Relaxed structures: MgSiP2

In MgSiP2, a fraction x of the Mg atoms was replaced by Cd. Every composition used one cell of 8 atoms with 2 of these sites, and the atoms and the lattice relaxed.

MgSiP2 (I-42d), relaxed in MS-B86bl (VASP):
{"group": "I-42d", "cell": {"a": 5.753, "c": 10.23}, "sites": [["Mg", "4a", 0, 0, 0], ["P", "8d", 0.2058, 0.75, 0.625], ["Si", "4b", 0, 0, 0.5]]}

MgSiP2 (I-42d), relaxed in HSEsol (VASP):
{"group": "I-42d", "cell": {"a": 5.699, "c": 10.075}, "sites": [["Mg", "4a", 0, 0, 0], ["P", "8d", 0.2068, 0.75, 0.625], ["Si", "4b", 0, 0, 0.5]]}

MgCdSi2P4 (I-4), relaxed in LDA (GPAW):
{"group": "I-4", "cell": {"a": 5.619, "c": 10.316}, "sites": [["Cd", "2c", 0, 0.5, 0.25], ["Mg", "2a", 0, 0, 0], ["P", "8g", 0.2096, 0.7484, 0.6239], ["Si", "2b", 0, 0, 0.5], ["Si", "2d", 0, 0.5, 0.75]]}

MgCdSi2P4 (I-4), relaxed in MS-B86bl (VASP):
{"group": "I-4", "cell": {"a": 5.724, "c": 10.407}, "sites": [["Cd", "2c", 0, 0.5, 0.25], ["Mg", "2a", 0, 0, 0], ["P", "8g", 0.2046, 0.7471, 0.6232], ["Si", "2b", 0, 0, 0.5], ["Si", "2d", 0, 0.5, 0.75]]}

MgCdSi2P4 (I-4), relaxed in HSEsol (VASP):
{"group": "I-4", "cell": {"a": 5.659, "c": 10.292}, "sites": [["Cd", "2c", 0, 0.5, 0.25], ["Mg", "2a", 0, 0, 0], ["P", "8g", 0.206, 0.7474, 0.6233], ["Si", "2b", 0, 0, 0.5], ["Si", "2d", 0, 0.5, 0.75]]}

CdSiP2 (I-42d), relaxed in LDA (GPAW):
{"group": "I-42d", "cell": {"a": 5.584, "c": 10.475}, "sites": [["Cd", "4a", 0, 0, 0], ["P", "8d", 0.2099, 0.75, 0.625], ["Si", "4b", 0, 0, 0.5]]}

CdSiP2 (I-42d), relaxed in MS-B86bl (VASP):
{"group": "I-42d", "cell": {"a": 5.709, "c": 10.54}, "sites": [["Cd", "4a", 0, 0, 0], ["P", "8d", 0.2033, 0.75, 0.625], ["Si", "4b", 0, 0, 0.5]]}
